Computed properties of Ti3Mo2WB6 (C2)

Ti3Mo2WB6 was built from TaMoB2 (Amm2) by replacing 33.3% of the Mo by W in an ordered pattern, then replacing Ta by Ti.

r2SCAN: meta-GGA DFT (our DFT code), gave the structure
HSE06: hybrid DFT (our DFT code), relaxed for itself
PBEsol: plane-wave DFT (our DFT code), relaxed for itself

Computing times, on virtual CPUs of a shared AMD EPYC server
Method | k-points | One run
r2SCAN (our DFT code) | 7×6×6 | 73 s on 1 CPU
PBEsol (our DFT code) | 7×6×6 | 68 s on 1 CPU
LAK (VASP) | 7×6×6 | not given
MS0 (VASP) | 7×6×6 | not given
HSE06 (our DFT code) | 7×6×6 | 98 s on 4 CPUs
HISS (our DFT code) | 7×6×6 | 1.7 min on 4 CPUs
One run is the wall time to compute the 12-atom cell from scratch, at fixed geometry with those k-points, plus any analysis of its bands, orbitals and charges, which differs between methods.

HSE06 tends to make a metal's bands too wide and its moments too large, so a GGA is often nearer to measurement. The density of states is a broadened average over interpolated bands, and can be 20% or more from the value at the Fermi level itself.

The crystal is monoclinic (C2). Its primitive cell in POSCAR format:
Ti3Mo2WB6
1.0
-3.0743 -3.17 0
3.0731 -1.5839 4.2093
-3.0731 1.5839 4.2093
B W Mo Ti
6 1 2 3
Direct
0.9997 0.2937 0.2945
0.3333 0.9602 0.6269
0.6669 0.6279 0.9604
0.8333 0.5808 0.2475
0.1663 0.2458 0.5798
0.5003 0.9131 0.9125
0.8333 0.8745 0.5412
0.1663 0.5413 0.8747
0.5004 0.208 0.208
0.0002 0.0013 0.0007
0.3333 0.6673 0.334
0.6665 0.334 0.6679

Property | Method and value
Formation energy (eV/atom) | r2SCAN gives −0.854, HSE06 gives −0.900, PBEsol gives −0.869
Volume per atom (Å³) | r2SCAN gives 10.25, HSE06 gives 10.12, PBEsol gives 10.10
Bulk modulus (GPa) | PBEsol gives 286
Density of states within 0.4 eV of E_F (states/eV per atom) | r2SCAN gives 0.22, HSE06 gives 0.17, PBEsol gives 0.23
Shear modulus (GPa) | PBEsol gives 231

It has no band gap in r2SCAN, and the states at the Fermi level are mainly Ti d and Mo d. It has none in HSE06 or HISS either.

At 0 K, r2SCAN finds no imaginary vibration at the zone centre.